Pr2Mn4Si3Ge (Amm2)

Pr2Mn4Si3Ge was modelled from PrMn2Si2 (I4/mmm) by replacing 25% of the Si by Ge in an ordered pattern.

Method
VASP relaxed the cell in PBEsol, with PBE PAW potentials (Si, Mn_pv, Ge_d, Pr), a 500 eV cutoff, Gaussian smearing of 0.1 eV. That geometry also served for the hybrid HSE06 (our DFT code).

Computing times, on virtual CPUs of a shared AMD EPYC server
Method | k-points | One run
PBEsol (VASP) | 6×6×6 | not given
MS1 (VASP) | 6×6×6 | not given
HSE06 (our DFT code) | 6×6×6 | 47 min on 16 CPUs
PBEsol+DMFT (w2dynamics) | 8×6×8 | not given
One run is the wall time to compute the 10-atom cell from scratch, at fixed geometry with those k-points, plus any analysis of its bands, orbitals and charges, which differs between methods. DMFT's k-points and times are for primitive cells, which can have fewer atoms, and one run covers its bands and all the iterations of its loop.

In a related crystal, the formation energy and spin moment per atom still moved on a denser k-mesh. The formation energy's elemental references include antiferromagnetic fcc Mn. PBEsol: Without U the 4f levels lie too near the Fermi level. HSE06: An open 4f shell can settle in one of several states, which need not be the lowest. HSE06 tends to make a metal's bands too wide and its moments too large, so a GGA is often nearer to measurement. The spins were started parallel, and another order may lie lower.

Structure
data_Pr2Mn4Si3Ge
_symmetry_space_group_name_H-M 'Amm2'
_symmetry_Int_Tables_number 38
_cell_length_a 5.531
_cell_length_b 5.53
_cell_length_c 10.294
_cell_angle_alpha 90
_cell_angle_beta 90
_cell_angle_gamma 90
loop_
_atom_site_label
_atom_site_fract_x
_atom_site_fract_y
_atom_site_fract_z
Ge1 0.5 0 0.1204
Si1 0 0 0.6219
Si2 0 0 0.3796
Si3 0.5 0 0.8734
Mn1 0.2453 0.2515 0.2519
Pr1 0 0 0.9983
Pr2 0.5 0 0.4987

Stability
At 0 K, the machine-learned potential MACE-MPA-0 finds no imaginary vibration in a supercell of 80 atoms. Its PBEsol energy of mixing from PrMn2Si2 and PrMn2Ge2 in the I4/mmm structure is −5 meV/atom.

Properties
Property | Method and value
Formation energy (eV/atom) | PBEsol gives −0.562
Spin moment per atom (μB) | PBEsol gives 1.03, HSE06 gives 1.85
Volume per atom (Å³) | PBEsol gives 15.74

It has no band gap in PBEsol, and the states at the Fermi level are mainly Pr f and Mn d. It has none in HSE06 either. The machine-learned potential MACE-MPA-0 disagrees on the volume per atom, giving 17.29 Å³. PBEsol+U in our DFT code has no result, as its electronic state failed the program's own checks. r2SCAN in our DFT code has no result, as it didn't converge within the allowed steps. Dynamical mean-field theory (PBEsol+DMFT in w2dynamics; U = 6 eV and J = 0.76 eV on Mn d; no 4f states) describes the paramagnet at 600 K. Such results depend on U and J. The paramagnet is a bad metal, in which d electrons of Mn scatter too strongly to form quasiparticles, so it has no mass enhancement. It has unscreened d moments of up to 1.9 μB.